Computed properties of CaGeF6 (R-3)

CaGeF6 was modelled from SrGeF6 (R-3; itself a constructed crystal) by replacing Sr by Ca.

Method
We optimised the atoms and lattice with plane-wave PBEsol in our DFT code, keeping the symmetry. For comparison we relaxed it with the hybrid HSE06 (our DFT code) and the hybrid HSEsol+SOC (our DFT code).

Computing times, on virtual CPUs of a shared AMD EPYC server
Method | k-points | One run
PBEsol (our DFT code) | 5×5×5 | 14 s on 1 CPU
r2SCAN (our DFT code) | 5×5×5 | 10 s on 1 CPU
HSE06 (our DFT code) | 3×3×3 | 26 s on 1 CPU
HSEsol+SOC (our DFT code) | 3×3×3 | 97 s on 2 CPUs
One run is the wall time to compute the 8-atom cell from scratch, at fixed geometry with those k-points, plus any analysis of its bands, orbitals and charges, which differs between methods. Semilocal runs correct the energies, forces and stresses of HSE06 (our DFT code) and HSEsol+SOC (our DFT code) for a coarse k-mesh, and a single run's time leaves them out.

HSEsol is HSE06's screened hybrid on PBEsol in place of PBE. The HSE06 k-mesh is coarse, which can put its gap about 0.05 eV off.

Structure
The crystal is trigonal (R-3). Its primitive cell in extended XYZ format, in Å:
8
Lattice="2.7385 1.5811 4.6818 -2.7385 1.5811 4.6818 0 -3.1622 4.6818" pbc="T T T"
F 1.453 0.271 5.978
F -1.453 -0.271 8.068
F -0.492 -1.393 5.978
F 0.492 1.393 8.068
F -0.961 1.123 5.978
F 0.961 -1.123 8.068
Ge 0 0 7.023
Ca 0 0 0

Stability
At 0 K, PBEsol finds no imaginary vibration at the zone centre.

Properties
Property | Method and value
Band gap (eV) | PBEsol gives 6.38, HSE06 gives 8.84, HSEsol+SOC gives 9.02
Formation energy (eV/atom) | PBEsol gives −3.075, HSE06 gives −3.203
Volume per atom (Å³) | PBEsol gives 15.20, HSE06 gives 16.19, HSEsol+SOC gives 15.48
Mean static permittivity | PBEsol gives 5.1
Bulk modulus (GPa) | PBEsol gives 10, HSE06 gives 10, HSEsol+SOC gives 10

In PBEsol the gap is direct; the valence edge is mainly F p; the conduction edge is mainly Ca s and Ge s. OptPBE-vdW in the program VASP has no result, as its relaxation didn't settle in 14 steps. Local-orbital PBEsol in the program SIESTA has no result, as its relaxation didn't settle in 14 steps.

Experiment
The measured lattice constant a is 5.4099 Å (Schäfer et al., 2022), while PBEsol gives 5.477 Å. The measured lattice constant c is 13.9835 Å (Schäfer et al., 2022), while PBEsol gives 14.045 Å.